Relaxed structures: PdTl2F5

One point defect at a time was put into PdTl2F5: F vacancy (1-fold site); F interstitial. The perfect cell has 32 atoms. Its lattice was held, and the atoms relaxed.

A neutral F vacancy (1-fold site) in PdTl2F5 (P4/mmm), 32-atom cell, relaxed in r2SCAN (VASP):
{"group": "Fmm2", "cell": {"a": 8.462, "b": 16.906, "c": 16.906}, "sites": [["F", "4a", 0, 0, 0.387], ["F", "4a", 0, 0, 0.6197], ["F", "4a", 0, 0, 0.8638], ["F", "8b", 0.25, 0.25, 0.2486], ["F", "8c", 0, 0.1166, 0.5047], ["F", "8c", 0, 0.1174, 0.0089], ["F", "8c", 0, 0.1323, 0.2481], ["F", "8c", 0, 0.1365, 0.7481], ["F", "8c", 0, 0.2489, 0.133], ["F", "8c", 0, 0.2497, 0.864], ["F", "8d", 0.2355, 0, 0.0087], ["Pd", "4a", 0, 0, 0.0111], ["Pd", "4a", 0, 0, 0.5032], ["Pd", "8c", 0, 0.2477, 0.2491], ["Tl", "16e", 0.2283, 0.115, 0.8735], ["Tl", "16e", 0.2401, 0.1288, 0.6196]]}

A neutral F vacancy (1-fold site) in PdTl2F5 (P4/mmm), 32-atom cell, relaxed in PBEsol (GPAW):
{"group": "Fmm2", "cell": {"a": 8.449, "b": 16.855, "c": 16.855}, "sites": [["F", "4a", 0, 0, 0.3879], ["F", "4a", 0, 0, 0.6209], ["F", "4a", 0, 0, 0.863], ["F", "8b", 0.25, 0.25, 0.2482], ["F", "8c", 0, 0.117, 0.5058], ["F", "8c", 0, 0.118, 0.009], ["F", "8c", 0, 0.1324, 0.2481], ["F", "8c", 0, 0.1357, 0.7477], ["F", "8c", 0, 0.2483, 0.8642], ["F", "8c", 0, 0.2486, 0.1323], ["F", "8d", 0.2369, 0, 0.0089], ["Pd", "4a", 0, 0, 0.0114], ["Pd", "4a", 0, 0, 0.5042], ["Pd", "8c", 0, 0.2481, 0.2488], ["Tl", "16e", 0.225, 0.1144, 0.8734], ["Tl", "16e", 0.2405, 0.1291, 0.6192]]}

A neutral F interstitial in PdTl2F5 (P4/mmm), 32-atom cell, relaxed in r2SCAN (VASP):
{"group": "I4/mmm", "cell": {"a": 11.954, "c": 8.462}, "sites": [["F", "2a", 0, 0, 0], ["F", "8h", 0.247, 0.247, 0], ["F", "16k", 0.1351, 0.3649, 0.25], ["F", "16m", 0.1351, 0.1351, 0.262], ["Pd", "8f", 0.25, 0.25, 0.25], ["Tl", "8i", 0, 0.2147, 0], ["Tl", "8j", 0, 0.2673, 0.5]]}

A neutral F interstitial in PdTl2F5 (P4/mmm), 32-atom cell, relaxed in PBEsol (GPAW):
{"group": "I4/mmm", "cell": {"a": 11.918, "c": 8.449}, "sites": [["F", "2a", 0, 0, 0], ["F", "8h", 0.2461, 0.2461, 0], ["F", "16k", 0.1347, 0.3653, 0.25], ["F", "16m", 0.1347, 0.1347, 0.264], ["Pd", "8f", 0.25, 0.25, 0.25], ["Tl", "8i", 0, 0.2135, 0], ["Tl", "8j", 0, 0.2675, 0.5]]}
